C16H4Cl4As4 (P-1)

C16H4Cl4As4 was built from C16H4Cl4N4 (P-1) by replacing N by As.

Method
The geometry is from r2SCAN+D3(BJ) (our DFT code, 500 eV cutoff) under symmetry constraints.

Computing times, on virtual CPUs of a shared Intel Xeon server
Method | k-points | One run
r2SCAN+D3(BJ) (our DFT code) | 6×5×3 | 4.4 min on 2 CPUs
r2SCAN+D3(BJ) (VASP) | 6×5×3 | not given
r2SCAN-L (VASP) | 6×5×3 | not given
r2SCAN (our DFT code) | 6×5×3 | 1.9 min on 2 CPUs
HSE06+D3(BJ) (our DFT code) | 6×5×3 | 3.2 min on 8 CPUs
One run is the wall time to compute the 28-atom cell from scratch, at fixed geometry with those k-points, plus any analysis of its bands, orbitals and charges, which differs between methods.

The cell's proportions changed by 68% as it relaxed. The formation energy's elemental references include diamond-cubic C.

Structure
Triclinic, P-1 (No. 2), with a = 5.235 Å, b = 8.439 Å, c = 9.753 Å, α = 84.0°, β = 88.2°, γ = 87.6°
H 2i (0.100, 0.946, 0.112), 2i (0.844, 0.097, 0.358)
C 2i (0.379, 0.563, 0.432), 2i (0.633, 0.132, 0.730), 2i (0.264, 0.977, 0.167), 2i (0.365, 0.125, 0.132), 2i (0.572, 0.170, 0.205), 2i (0.681, 0.061, 0.304), 2i (0.413, 0.091, 0.663), 2i (0.392, 0.401, 0.510)
As 2i (0.177, 0.673, 0.297), 2i (0.204, 0.219, 0.528)
Cl 2i (0.237, 0.251, 0.000), 2i (0.687, 0.359, 0.176)

Properties
Method | Formation energy (eV/atom) | Volume per atom (Å³)
r2SCAN+D3(BJ) | 0.209 | 15.29

It has no band gap in r2SCAN+D3(BJ).

Stability
In r2SCAN+D3(BJ) it is unstable against its elements.